Relaxed structures: MoO3

Biaxial strain was applied to a sheet of MoO3 in its plane. Positive strain is tensile. Only the atoms relaxed in the strained cells.

A sheet of MoO3, +0.5% biaxial strain in its plane, relaxed in PBEsol (VASP) (doubtful):
8
Lattice="3.6968 0 0 0 3.8741 0 0 0 19.268" pbc="T T F"
O 0.924 0.115 6.515
Mo 0.924 0.261 8.182
O 0.924 2.011 8.403
O 2.773 3.871 8.706
O 0.924 0.003 10.562
O 2.773 1.863 10.865
Mo 2.773 3.613 11.086
O 2.773 3.759 12.753
